CaSnAs2 (I-42d)

CaSnAs2 was modelled from CaSnN2 (I-42d) by replacing N by As.

Method
r2SCAN: meta-GGA DFT (our DFT code), gave the structure
HSE06: hybrid DFT (our DFT code), relaxed for itself
PBEsol: plane-wave DFT (our DFT code), relaxed for itself
PET-OMat-S: machine-learned potential, relaxed for itself

Computing times, on virtual CPUs of a shared AMD EPYC server
Method | k-points | One run
r2SCAN (our DFT code) | 6×6×6 | 71 s on 1 CPU
r2SCAN (VASP) | 6×6×6 | not given
PBEsol (our DFT code) | 6×6×6 | 44 s on 1 CPU
r2SCAN+D3(BJ)-ATM (our DFT code) | 6×6×6 | 46 s on 1 CPU
DSH (our DFT code) | 3×3×3 | 78 s on 1 CPU
HSE06 (our DFT code) | 3×3×3 | 70 s on 1 CPU
PET-OMat-S | n/a | under 1 s on 1 CPU
One run is the wall time to compute the 8-atom cell from scratch, at fixed geometry with those k-points, plus any analysis of its bands, orbitals and charges, which differs between methods. One run of DSH (our DFT code) leaves out the run for its permittivity. Semilocal runs correct the energies, forces and stresses of HSE06 (our DFT code) for a coarse k-mesh, and a single run's time leaves them out.

A machine-learned potential finds that this structure, once disturbed, distorts and gains at least 45 meV per atom. The HSE06 k-mesh is coarse, which can put its gap about 0.05 eV off.

Properties
Property | r2SCAN | HSE06 | PBEsol | PET-OMat-S
Band gap (eV) | 1.22 | 1.45 | 0.56 | n/a
Formation energy (eV/atom) | −0.619 | −0.573 | −0.464 | −0.478
Volume per atom (Å³) | 29.78 | 30.13 | 28.44 | 30.92
Harmonic-mean electron mass (m_e) | 0.185 | 0.162 | 0.117 | n/a
Harmonic-mean hole mass (m_e) | 0.37 | 0.34 | 0.21 | n/a
Highest TO phonon at Γ (cm⁻¹) | 240 | 243 | 240 | 223

In r2SCAN the gap is direct; the valence edge is mainly As p. AK13 in the program VASP disagrees on the harmonic-mean electron mass, giving 0.749 m_e. Local-orbital BLYP in the program SIESTA has no result, as it relaxes the crystal to another structure.

Stability
At 0 K, r2SCAN finds no imaginary vibration at the zone centre, though PBEsol finds it unstable against strain.

Structure
data_CaSnAs2
_symmetry_space_group_name_H-M 'I-42d'
_symmetry_Int_Tables_number 122
_cell_length_a 7.012
_cell_length_b 7.012
_cell_length_c 9.691
_cell_angle_alpha 90
_cell_angle_beta 90
_cell_angle_gamma 90
loop_
_atom_site_label
_atom_site_fract_x
_atom_site_fract_y
_atom_site_fract_z
As1 0.25 0.2108 0.375
Ca1 0 0 0
Sn1 0 0 0.5

Ca has 4 As at 2.94 Å; Sn has 4 As at 2.59 Å.